Mn3PtNi2Sb3 (P3m1)

The starting structure is that of NiMnSb (F-43m), with 1/3 of the Ni replaced by Pt in one ordered arrangement.

Our DFT code relaxed the cell in PBEsol, with our DFT code's soft PAW datasets, plane waves to 420 eV, Gaussian smearing of 0.1 eV. A copy was also relaxed with the machine-learned potential SevenNet-0.

Computing times, on virtual CPUs of a shared Intel Xeon (Granite Rapids) server
Method | k-points | One run
PBEsol (our DFT code) | 9×9×3 | 3.6 min on 2 CPUs
r2SCAN (VASP) | 9×9×3 | not given
SevenNet-0 | n/a | under 1 s on 1 CPU
One run is the wall time to compute the 9-atom cell from scratch, at fixed geometry with those k-points, plus any analysis of its bands, orbitals and charges, which differs between methods.

The density of states is a broadened average over interpolated bands, and can be 20% or more from the value at the Fermi level itself. The formation energy's elemental references include antiferromagnetic fcc Mn. Bulk Mn3PtNi2Sb3 was computed with parallel spins. At its relaxed geometry under PBEsol, the lower of two antiparallel starts ends about 70 meV per magnetic atom higher, and no other order was tried.

Property | PBEsol | SevenNet-0
Formation energy (eV/atom) | −0.192 | −0.249
Spin moment per atom (μB) | 1.33 | n/a
Volume per atom (Å³) | 17.38 | 18.33
Bulk modulus (GPa) | n/a | 104
Density of states at E_F (states/eV per atom) | 0.25 | n/a

It has no band gap in PBEsol.

At 0 K, SevenNet-0 finds no imaginary vibration in a supercell of 36 atoms.

The crystal is trigonal (P3m1). Its primitive cell in POSCAR format:
Mn3PtNi2Sb3
1.0
-2.0911 -3.6219 0
4.1822 0 0
0 0 10.3274
Mn Ni Sb Pt
3 2 3 1
Direct
0.6667 0.3333 0.0735
0.3333 0.6667 0.4304
0 0 0.7504
0 0 0.9924
0.3333 0.6667 0.6721
0 0 0.2341
0.6667 0.3333 0.5955
0.3333 0.6667 0.9159
0.6667 0.3333 0.3357